Crystal record: CsLiTe (P4/nmm)

CsLiTe was derived from KLiTe (P4/nmm) by replacing K by Cs.

Method
Structure relaxed by PBEsol in the program GPAW. Also run on that structure: G0W0@PBE (VASP). Relaxed separately: the machine-learned potential PET-OMAD-S.

Computing times, on virtual CPUs of a shared Intel Xeon server
Method | k-points | One run
PBEsol (GPAW) | 5×5×3 | 27 s on 2 CPUs
TPSS (VASP) | 5×5×3 | not given
HSE06 (PySCF) | 3×3×2 | not given
G0W0@PBE (VASP) | 2×2×2 | not given
PET-OMAD-S | n/a | under 1 s on 1 CPU
One run is the wall time to compute the 6-atom cell from scratch, at fixed geometry with those k-points, plus any analysis of its bands, orbitals and charges, which differs between methods.

The G0W0@PBE gap is rough, as its k-mesh is coarse. Spin-orbit coupling is left out of the properties listed below, though the crystal holds Te. For the thermal conductivity, force constants were fitted to randomly displaced supercells, with k-meshes of their own, for the phonons' Boltzmann equation with three-phonon, four-phonon and isotope scattering. The crystal is perfect, ordered and at its 0 K volume, and conduction by electrons is left out. With PBEsol, half of 51 measured crystals came within a fifth and nine in ten within a factor of 1.7, not counting the softest and most anharmonic, for which no value is given. Heat that tunnels between modes is added, by Wigner's formula. A random alloy can conduct several times less than an ordered one. A learned potential lacks long-range dipole forces, and is typically 10 to 25% from DFT.

Structure
{"space_group": "P4/nmm (No. 129, origin choice 1)", "abc_angstrom": [4.991, 4.991, 8.188], "angles": [90, 90, 90], "sites": [["Li", "2a", 0, 0, 0], ["Cs", "2c", 0, 0.5, 0.3387], ["Te", "2c", 0.5, 0, 0.1759]]}

Properties
Band gap (eV): PBEsol gives 2.24, G0W0@PBE gives 3.49
Formation energy (eV/atom): PBEsol gives −1.076, PET-OMAD-S gives −1.088
Volume per atom (Å³): PBEsol gives 34.00, PET-OMAD-S gives 33.77
Mean lattice thermal conductivity at 300 K (W/(m K)): PBEsol gives 1.16, PET-OMAD-S gives 0.95

In PBEsol the gap is nearly direct; the valence edge is mainly Te p.

Stability
At 0 K, PBEsol finds no imaginary vibration at the zone centre.